Relaxed structures: CoCuSn4

In CoCuSn4, one Cu atom in 4 was replaced by Mn, Fe or Ni. All runs used one cell of 24 atoms, in which the atoms and the lattice relaxed.

CoCuSn4 (P4/mmm), relaxed in r2SCAN+rVV10:
{"group": "P4/mmm", "cell": {"a": 4.417, "c": 6.234}, "sites": [["Co", "1a", 0, 0, 0], ["Cu", "1d", 0.5, 0.5, 0.5], ["Sn", "4i", 0, 0.5, 0.2426]]}

CoCuSn4 (P4/mmm), relaxed in HSE06:
{"group": "P4/mmm", "cell": {"a": 4.432, "c": 6.26}, "sites": [["Co", "1a", 0, 0, 0], ["Cu", "1d", 0.5, 0.5, 0.5], ["Sn", "4i", 0, 0.5, 0.241]]}

Mn substituting for Cu in CoCuSn4 (P4/mmm), 1 in 4, spin-polarized, relaxed in r2SCAN (doubtful):
{"group": "I4/mmm", "cell": {"a": 8.884, "c": 12.636}, "sites": [["Co", "8f", 0.25, 0.25, 0.25], ["Cu", "2a", 0, 0, 0], ["Cu", "4c", 0, 0.5, 0], ["Mn", "2b", 0, 0, 0.5], ["Sn", "16n", 0, 0.2504, 0.3704], ["Sn", "16n", 0, 0.2507, 0.1291]]}

Mn substituting for Cu in CoCuSn4 (P4/mmm), 1 in 4, spin-polarized, relaxed in PBEsol:
{"group": "I4/mmm", "cell": {"a": 8.809, "c": 12.485}, "sites": [["Co", "8f", 0.25, 0.25, 0.25], ["Cu", "2a", 0, 0, 0], ["Cu", "4c", 0, 0.5, 0], ["Mn", "2b", 0, 0, 0.5], ["Sn", "16n", 0, 0.2475, 0.3716], ["Sn", "16n", 0, 0.2512, 0.1294]]}

Mn substituting for Cu in CoCuSn4 (P4/mmm), 1 in 4, spin-polarized, relaxed in r2SCAN+rVV10 (doubtful):
{"group": "I4/mmm", "cell": {"a": 8.841, "c": 12.559}, "sites": [["Co", "8f", 0.25, 0.25, 0.25], ["Cu", "2a", 0, 0, 0], ["Cu", "4c", 0, 0.5, 0], ["Mn", "2b", 0, 0, 0.5], ["Sn", "16n", 0, 0.2502, 0.3706], ["Sn", "16n", 0, 0.2507, 0.1289]]}

Fe substituting for Cu in CoCuSn4 (P4/mmm), 1 in 4, relaxed in r2SCAN:
{"group": "I4/mmm", "cell": {"a": 8.818, "c": 12.449}, "sites": [["Co", "8f", 0.25, 0.25, 0.25], ["Cu", "2a", 0, 0, 0], ["Cu", "4c", 0, 0.5, 0], ["Fe", "2b", 0, 0, 0.5], ["Sn", "16n", 0, 0.2439, 0.3741], ["Sn", "16n", 0, 0.2523, 0.13]]}

Fe substituting for Cu in CoCuSn4 (P4/mmm), 1 in 4, relaxed in PBEsol:
{"group": "I4/mmm", "cell": {"a": 8.776, "c": 12.396}, "sites": [["Co", "8f", 0.25, 0.25, 0.25], ["Cu", "2b", 0, 0, 0.5], ["Cu", "4c", 0, 0.5, 0], ["Fe", "2a", 0, 0, 0], ["Sn", "16n", 0, 0.244, 0.1258], ["Sn", "16n", 0, 0.2522, 0.37]]}

Fe substituting for Cu in CoCuSn4 (P4/mmm), 1 in 4, relaxed in r2SCAN+rVV10:
{"group": "I4/mmm", "cell": {"a": 8.778, "c": 12.39}, "sites": [["Co", "8f", 0.25, 0.25, 0.25], ["Cu", "2b", 0, 0, 0.5], ["Cu", "4c", 0, 0.5, 0], ["Fe", "2a", 0, 0, 0], ["Sn", "16n", 0, 0.244, 0.1258], ["Sn", "16n", 0, 0.2523, 0.3702]]}

Ni substituting for Cu in CoCuSn4 (P4/mmm), 1 in 4, relaxed in r2SCAN:
{"group": "I4/mmm", "cell": {"a": 8.838, "c": 12.477}, "sites": [["Co", "8f", 0.25, 0.25, 0.25], ["Cu", "2b", 0, 0, 0.5], ["Cu", "4c", 0, 0.5, 0], ["Ni", "2a", 0, 0, 0], ["Sn", "16n", 0, 0.2466, 0.1269], ["Sn", "16n", 0, 0.2508, 0.3706]]}

Ni substituting for Cu in CoCuSn4 (P4/mmm), 1 in 4, relaxed in PBEsol:
{"group": "I4/mmm", "cell": {"a": 8.798, "c": 12.413}, "sites": [["Co", "8f", 0.25, 0.25, 0.25], ["Cu", "2b", 0, 0, 0.5], ["Cu", "4c", 0, 0.5, 0], ["Ni", "2a", 0, 0, 0], ["Sn", "16n", 0, 0.2467, 0.1269], ["Sn", "16n", 0, 0.2508, 0.3706]]}

Ni substituting for Cu in CoCuSn4 (P4/mmm), 1 in 4, relaxed in r2SCAN+rVV10:
{"group": "I4/mmm", "cell": {"a": 8.799, "c": 12.415}, "sites": [["Co", "8f", 0.25, 0.25, 0.25], ["Cu", "2b", 0, 0, 0.5], ["Cu", "4c", 0, 0.5, 0], ["Ni", "2a", 0, 0, 0], ["Sn", "16n", 0, 0.2467, 0.1268], ["Sn", "16n", 0, 0.2508, 0.3708]]}

Ni substituting for Cu in CoCuSn4 (P4/mmm), 1 in 4, relaxed in HSE06:
{"group": "I4/mmm", "cell": {"a": 8.827, "c": 12.435}, "sites": [["Co", "8f", 0.25, 0.25, 0.25], ["Cu", "2a", 0, 0, 0], ["Cu", "4c", 0, 0.5, 0], ["Ni", "2b", 0, 0, 0.5], ["Sn", "16n", 0, 0.2462, 0.373], ["Sn", "16n", 0, 0.2509, 0.13]]}
